Relaxed structures: MnZnSe2

In MnZnSe2, every Zn atom was replaced by Mg or Hg. Each began in the structure of MnZnSe2, and the atoms and the lattice relaxed within its symmetry.

MnZnSe2 (R3m), spin-polarized, not the ground state, relaxed in PBE:
{"group": "R3m", "cell": {"a": 4.116, "c": 20.177}, "sites": [["Mn", "3a", 0, 0, 0.0007], ["Se", "3a", 0, 0, 0.1264], ["Se", "3a", 0, 0, 0.623], ["Zn", "3a", 0, 0, 0.4999]]}

MnHgSe2 (R3m), spin-polarized, not the ground state, relaxed in PBE:
{"group": "R3m", "cell": {"a": 4.314, "c": 20.842}, "sites": [["Hg", "3a", 0, 0, 0.4983], ["Mn", "3a", 0, 0, 0.002], ["Se", "3a", 0, 0, 0.3689], ["Se", "3a", 0, 0, 0.8808]]}
